Relaxed structures: TaMoSSe3

Biaxial strain was applied to TaMoSSe3 in the (0001) plane. Positive strain is tensile. The atoms and the rest of the lattice relaxed, so that the only stress is the imposed one.

TaMoSSe3 (P3m1), -2% biaxial strain in the (0001) plane, relaxed in PBE+D3(BJ) (GPAW):
{"group": "P3m1", "cell": {"a": 3.255, "c": 12.56}, "sites": [["Mo", "1b", "1/3", "2/3", 0.7469], ["S", "1b", "1/3", "2/3", 0.3828], ["Se", "1b", "1/3", "2/3", 0.1181], ["Se", "1c", "2/3", "1/3", 0.6131], ["Se", "1c", "2/3", "1/3", 0.8807], ["Ta", "1c", "2/3", "1/3", 0.2583]]}

TaMoSSe3 (P3m1), -1% biaxial strain in the (0001) plane, relaxed in PBE+D3(BJ) (GPAW):
{"group": "P3m1", "cell": {"a": 3.288, "c": 12.513}, "sites": [["Mo", "1b", "1/3", "2/3", 0.7472], ["S", "1b", "1/3", "2/3", 0.382], ["Se", "1b", "1/3", "2/3", 0.1184], ["Se", "1c", "2/3", "1/3", 0.6139], ["Se", "1c", "2/3", "1/3", 0.8804], ["Ta", "1c", "2/3", "1/3", 0.2581]]}

TaMoSSe3 (P3m1), +1% biaxial strain in the (0001) plane, relaxed in PBE+D3(BJ) (GPAW):
{"group": "P3m1", "cell": {"a": 3.354, "c": 12.437}, "sites": [["Mo", "1b", "1/3", "2/3", 0.7474], ["S", "1b", "1/3", "2/3", 0.3807], ["Se", "1b", "1/3", "2/3", 0.1192], ["Se", "1c", "2/3", "1/3", 0.6152], ["Se", "1c", "2/3", "1/3", 0.8796], ["Ta", "1c", "2/3", "1/3", 0.258]]}

TaMoSSe3 (P3m1), +2% biaxial strain in the (0001) plane, relaxed in PBE+D3(BJ) (GPAW):
{"group": "P3m1", "cell": {"a": 3.388, "c": 12.396}, "sites": [["Mo", "1b", "1/3", "2/3", 0.7476], ["S", "1b", "1/3", "2/3", 0.38], ["Se", "1b", "1/3", "2/3", 0.1195], ["Se", "1c", "2/3", "1/3", 0.6157], ["Se", "1c", "2/3", "1/3", 0.8792], ["Ta", "1c", "2/3", "1/3", 0.258]]}

TaMoSSe3 (P3m1), +2% biaxial strain in the (0001) plane, other dimensions held, relaxed in PBE+D3(BJ) (GPAW):
{"group": "P3m1", "cell": {"a": 3.388, "c": 12.474}, "sites": [["Mo", "1b", "1/3", "2/3", 0.7475], ["S", "1b", "1/3", "2/3", 0.3793], ["Se", "1b", "1/3", "2/3", 0.1203], ["Se", "1c", "2/3", "1/3", 0.6164], ["Se", "1c", "2/3", "1/3", 0.8785], ["Ta", "1c", "2/3", "1/3", 0.258]]}
